Relaxed structures: MoWGe4

Hydrostatic pressure was applied to MoWGe4. The atoms and the lattice relaxed at each pressure.

MoWGe4 (Cmmm), relaxed in WC (GPAW):
{"group": "Cmmm", "cell": {"a": 4.678, "b": 8.217, "c": 4.679}, "sites": [["Ge", "4i", 0, 0.3378, 0], ["Ge", "4j", 0, 0.1627, 0.5], ["Mo", "2c", 0, 0.5, 0.5], ["W", "2a", 0, 0, 0]]}

MoWGe4 (Cmmm), relaxed in SCAN+rVV10 (VASP):
{"group": "Cmmm", "cell": {"a": 4.668, "b": 8.126, "c": 4.67}, "sites": [["Ge", "4i", 0, 0.3389, 0], ["Ge", "4j", 0, 0.1613, 0.5], ["Mo", "2c", 0, 0.5, 0.5], ["W", "2a", 0, 0, 0]]}

MoWGe4 (Cmmm), at 3 GPa, relaxed in r2SCAN (our DFT code):
{"group": "Cmmm", "cell": {"a": 4.671, "b": 8.143, "c": 4.673}, "sites": [["Ge", "4i", 0, 0.3379, 0], ["Ge", "4j", 0, 0.1625, 0.5], ["Mo", "2c", 0, 0.5, 0.5], ["W", "2a", 0, 0, 0]]}

MoWGe4 (Cmmm), at 3 GPa, relaxed in PBEsol (our DFT code):
{"group": "Cmmm", "cell": {"a": 4.644, "b": 8.147, "c": 4.645}, "sites": [["Ge", "4i", 0, 0.3374, 0], ["Ge", "4j", 0, 0.1631, 0.5], ["Mo", "2c", 0, 0.5, 0.5], ["W", "2a", 0, 0, 0]]}

MoWGe4 (Cmmm), at 3 GPa, relaxed in WC (GPAW):
{"group": "Cmmm", "cell": {"a": 4.653, "b": 8.175, "c": 4.654}, "sites": [["Ge", "4i", 0, 0.3375, 0], ["Ge", "4j", 0, 0.163, 0.5], ["Mo", "2c", 0, 0.5, 0.5], ["W", "2a", 0, 0, 0]]}

MoWGe4 (Cmmm), at 3 GPa, relaxed in SCAN+rVV10 (VASP):
{"group": "Cmmm", "cell": {"a": 4.643, "b": 8.082, "c": 4.643}, "sites": [["Ge", "4i", 0, 0.3383, 0], ["Ge", "4j", 0, 0.1619, 0.5], ["Mo", "2c", 0, 0.5, 0.5], ["W", "2a", 0, 0, 0]]}

MoWGe4 (Cmmm), at 3 GPa, relaxed in HSE06 (our DFT code):
{"group": "Cmmm", "cell": {"a": 4.657, "b": 8.118, "c": 4.656}, "sites": [["Ge", "4i", 0, 0.3383, 0], ["Ge", "4j", 0, 0.1622, 0.5], ["Mo", "2c", 0, 0.5, 0.5], ["W", "2a", 0, 0, 0]]}

MoWGe4 (Cmmm), at 6 GPa, relaxed in r2SCAN (our DFT code):
{"group": "Cmmm", "cell": {"a": 4.648, "b": 8.105, "c": 4.649}, "sites": [["Ge", "4i", 0, 0.3377, 0], ["Ge", "4j", 0, 0.1628, 0.5], ["Mo", "2c", 0, 0.5, 0.5], ["W", "2a", 0, 0, 0]]}

MoWGe4 (Cmmm), at 6 GPa, relaxed in PBEsol (our DFT code):
{"group": "Cmmm", "cell": {"a": 4.621, "b": 8.108, "c": 4.622}, "sites": [["Ge", "4i", 0, 0.3372, 0], ["Ge", "4j", 0, 0.1633, 0.5], ["Mo", "2c", 0, 0.5, 0.5], ["W", "2a", 0, 0, 0]]}

MoWGe4 (Cmmm), at 6 GPa, relaxed in WC (GPAW):
{"group": "Cmmm", "cell": {"a": 4.63, "b": 8.136, "c": 4.631}, "sites": [["Ge", "4i", 0, 0.3372, 0], ["Ge", "4j", 0, 0.1633, 0.5], ["Mo", "2c", 0, 0.5, 0.5], ["W", "2a", 0, 0, 0]]}

MoWGe4 (Cmmm), at 6 GPa, relaxed in SCAN+rVV10 (VASP):
{"group": "Cmmm", "cell": {"a": 4.618, "b": 8.047, "c": 4.618}, "sites": [["Ge", "4i", 0, 0.3379, 0], ["Ge", "4j", 0, 0.1624, 0.5], ["Mo", "2c", 0, 0.5, 0.5], ["W", "2a", 0, 0, 0]]}

MoWGe4 (Cmmm), at 6 GPa, relaxed in HSE06 (our DFT code):
{"group": "Cmmm", "cell": {"a": 4.635, "b": 8.083, "c": 4.634}, "sites": [["Ge", "4i", 0, 0.338, 0], ["Ge", "4j", 0, 0.1625, 0.5], ["Mo", "2c", 0, 0.5, 0.5], ["W", "2a", 0, 0, 0]]}

MoWGe4 (Cmmm), at 9 GPa, relaxed in r2SCAN (our DFT code):
{"group": "Cmmm", "cell": {"a": 4.626, "b": 8.071, "c": 4.627}, "sites": [["Ge", "4i", 0, 0.3374, 0], ["Ge", "4j", 0, 0.1631, 0.5], ["Mo", "2c", 0, 0.5, 0.5], ["W", "2a", 0, 0, 0]]}

MoWGe4 (Cmmm), at 9 GPa, relaxed in PBEsol (our DFT code):
{"group": "Cmmm", "cell": {"a": 4.6, "b": 8.072, "c": 4.601}, "sites": [["Ge", "4i", 0, 0.337, 0], ["Ge", "4j", 0, 0.1636, 0.5], ["Mo", "2c", 0, 0.5, 0.5], ["W", "2a", 0, 0, 0]]}

MoWGe4 (Cmmm), at 9 GPa, relaxed in WC (GPAW):
{"group": "Cmmm", "cell": {"a": 4.609, "b": 8.1, "c": 4.609}, "sites": [["Ge", "4i", 0, 0.337, 0], ["Ge", "4j", 0, 0.1635, 0.5], ["Mo", "2c", 0, 0.5, 0.5], ["W", "2a", 0, 0, 0]]}

MoWGe4 (Cmmm), at 9 GPa, relaxed in SCAN+rVV10 (VASP):
{"group": "Cmmm", "cell": {"a": 4.597, "b": 8.014, "c": 4.594}, "sites": [["Ge", "4i", 0, 0.3376, 0], ["Ge", "4j", 0, 0.1627, 0.5], ["Mo", "2c", 0, 0.5, 0.5], ["W", "2a", 0, 0, 0]]}

MoWGe4 (Cmmm), at 9 GPa, relaxed in LAK (VASP):
{"group": "Cmmm", "cell": {"a": 4.663, "b": 8.119, "c": 4.666}, "sites": [["Ge", "4i", 0, 0.3374, 0], ["Ge", "4j", 0, 0.1627, 0.5], ["Mo", "2c", 0, 0.5, 0.5], ["W", "2a", 0, 0, 0]]}

MoWGe4 (Cmmm), at 9 GPa, relaxed in HSE06 (our DFT code):
{"group": "Cmmm", "cell": {"a": 4.614, "b": 8.05, "c": 4.613}, "sites": [["Ge", "4i", 0, 0.3378, 0], ["Ge", "4j", 0, 0.1627, 0.5], ["Mo", "2c", 0, 0.5, 0.5], ["W", "2a", 0, 0, 0]]}
